Relaxed structures: NiCuPt

In NiCuPt at 4.5 GPa, every Cu atom was replaced by Ti, Ag or Ir. Each began in the structure of NiCuPt, and the atoms and the lattice relaxed at 4.5 GPa within its symmetry.

NiTiPt (Imma), at 4.5 GPa, relaxed in PBEsol:
{"group": "Imma", "cell": {"a": 4.59, "b": 5.815, "c": 6.114}, "sites": [["Ni", "4d", 0.25, 0.25, 0.75], ["Pt", "4e", 0, 0.25, 0.3767], ["Ti", "4a", 0, 0, 0]]}

NiAgPt (Imma), at 4.5 GPa, spin-polarized, relaxed in PBEsol:
{"group": "Imma", "cell": {"a": 4.8, "b": 5.162, "c": 6.746}, "sites": [["Ag", "4b", 0, 0, 0.5], ["Ni", "4d", 0.25, 0.25, 0.75], ["Pt", "4e", 0, 0.25, 0.1098]]}

NiIrPt (Imma), at 4.5 GPa, relaxed in PBEsol:
{"group": "Imma", "cell": {"a": 4.649, "b": 5.157, "c": 6.687}, "sites": [["Ir", "4b", 0, 0, 0.5], ["Ni", "4d", 0.25, 0.25, 0.75], ["Pt", "4e", 0, 0.25, 0.1228]]}
